Relaxed structures: Ba2SrMg

Films of Ba2SrMg with (110) faces were cut to different thicknesses. Each has the bulk's composition, and bare surfaces. The in-plane lattice was held at the bulk's, and all atoms relaxed.

Ba2SrMg (P4mm), relaxed in PBEsol:
{"group": "P4mm", "cell": {"a": 4.248, "c": 10.506}, "sites": [["Ba", "1a", 0, 0, 0.0021], ["Ba", "1b", 0.5, 0.5, 0.3177], ["Mg", "1b", 0.5, 0.5, 0.7976], ["Sr", "1a", 0, 0, 0.6139]]}

The (110) surface of Ba2SrMg (P4mm), 6.0 Å film, relaxed in r2SCAN:
8
Lattice="11.1389 0 0 0 6.1195 0 0 0 16.0028" pbc="T T F"
Ba 7.616 0 6.405
Ba 11.074 3.06 6.391
Sr 4.372 3.06 6.525
Mg 2.208 0 6.823
Mg 2.208 3.06 9.18
Sr 4.372 0 9.478
Ba 11.074 0 9.612
Ba 7.616 3.06 9.598

The (110) surface of Ba2SrMg (P4mm), 6.0 Å film, relaxed in PBEsol:
8
Lattice="10.5065 0 0 0 6.0071 0 0 0 16.0028" pbc="T T F"
Ba 7.213 0 6.449
Ba 10.384 3.004 6.407
Sr 4.178 3.004 6.529
Mg 2.061 0 6.841
Mg 2.061 3.004 9.162
Sr 4.178 0 9.474
Ba 10.384 0 9.596
Ba 7.213 3.004 9.554

The (110) surface of Ba2SrMg (P4mm), 9.0 Å film, relaxed in r2SCAN:
12
Lattice="11.1389 0 0 0 6.1195 0 0 0 19.0057" pbc="T T F"
Ba 7.536 0 6.279
Ba 0.04 3.06 6.39
Mg 2.275 0 6.714
Sr 4.305 3.06 6.685
Sr 4.378 0 9.503
Ba 11.024 0 9.503
Mg 2.107 3.06 9.503
Ba 7.713 3.06 9.503
Mg 2.275 0 12.292
Sr 4.305 3.06 12.321
Ba 0.04 3.06 12.615
Ba 7.536 0 12.727

The (110) surface of Ba2SrMg (P4mm), 9.0 Å film, relaxed in PBEsol:
12
Lattice="10.5065 0 0 0 6.0071 0 0 0 19.0057" pbc="T T F"
Ba 7.154 0 6.373
Ba 10.481 3.004 6.448
Mg 2.118 0 6.739
Sr 4.111 3.004 6.696
Sr 4.164 0 9.503
Ba 10.348 0 9.503
Mg 1.983 3.004 9.503
Ba 7.286 3.004 9.503
Mg 2.118 0 12.267
Sr 4.111 3.004 12.31
Ba 7.154 0 12.632
Ba 10.481 3.004 12.558

The (110) surface of Ba2SrMg (P4mm), 12.0 Å film, relaxed in r2SCAN:
16
Lattice="11.1389 0 0 0 6.1195 0 0 0 22.0085" pbc="T T F"
Ba 7.531 0 6.286
Ba 0.04 3.06 6.346
Sr 4.309 3.06 6.561
Mg 2.301 0 6.689
Mg 2.191 3.06 9.34
Ba 7.628 3.06 9.435
Ba 11.121 0 9.49
Sr 4.283 0 9.558
Sr 4.283 3.06 12.451
Ba 11.121 3.06 12.518
Ba 7.628 0 12.574
Mg 2.191 0 12.669
Mg 2.301 3.06 15.32
Sr 4.309 0 15.448
Ba 0.04 0 15.663
Ba 7.531 3.06 15.722

The (110) surface of Ba2SrMg (P4mm), 12.0 Å film, relaxed in PBEsol:
16
Lattice="10.5065 0 0 0 6.0071 0 0 0 22.0085" pbc="T T F"
Ba 7.154 0 6.41
Ba 10.479 3.004 6.43
Sr 4.118 3.004 6.616
Mg 2.137 0 6.764
Mg 2.049 3.004 9.379
Ba 10.423 0 9.526
Ba 7.222 3.004 9.472
Sr 4.091 0 9.573
Sr 4.091 3.004 12.435
Ba 7.222 0 12.537
Ba 10.423 3.004 12.482
Mg 2.049 0 12.629
Mg 2.137 3.004 15.245
Sr 4.118 0 15.393
Ba 10.479 0 15.578
Ba 7.154 3.004 15.599

The (110) surface of Ba2SrMg (P4mm), 15.0 Å film, relaxed in r2SCAN:
20
Lattice="11.1389 0 0 0 6.1195 0 0 0 25.0114" pbc="T T F"
Ba 7.534 0 6.297
Ba 0.049 3.06 6.329
Sr 4.305 3.06 6.538
Mg 2.31 0 6.64
Mg 2.203 3.06 9.377
Ba 7.626 3.06 9.425
Sr 4.289 0 9.51
Ba 11.114 0 9.454
Mg 2.24 0 12.506
Ba 7.568 0 12.506
Ba 0.046 3.06 12.506
Sr 4.223 3.06 12.506
Sr 4.289 0 15.501
Ba 11.114 0 15.558
Mg 2.203 3.06 15.635
Ba 7.626 3.06 15.587
Mg 2.31 0 18.371
Sr 4.305 3.06 18.474
Ba 7.534 0 18.715
Ba 0.049 3.06 18.682

The (110) surface of Ba2SrMg (P4mm), 15.0 Å film, relaxed in PBEsol:
20
Lattice="10.5065 0 0 0 6.0071 0 0 0 25.0114" pbc="T T F"
Ba 7.157 0 6.418
Ba 10.484 3.004 6.428
Sr 4.115 3.004 6.606
Mg 2.14 0 6.738
Mg 2.062 3.004 9.424
Sr 4.1 0 9.546
Ba 10.419 0 9.511
Ba 7.218 3.004 9.481
Mg 2.091 0 12.506
Ba 7.175 0 12.506
Sr 4.038 3.004 12.506
Ba 10.487 3.004 12.506
Sr 4.1 0 15.466
Ba 10.419 0 15.501
Ba 7.218 3.004 15.531
Mg 2.062 3.004 15.588
Mg 2.14 0 18.274
Sr 4.115 3.004 18.406
Ba 7.157 0 18.594
Ba 10.484 3.004 18.583
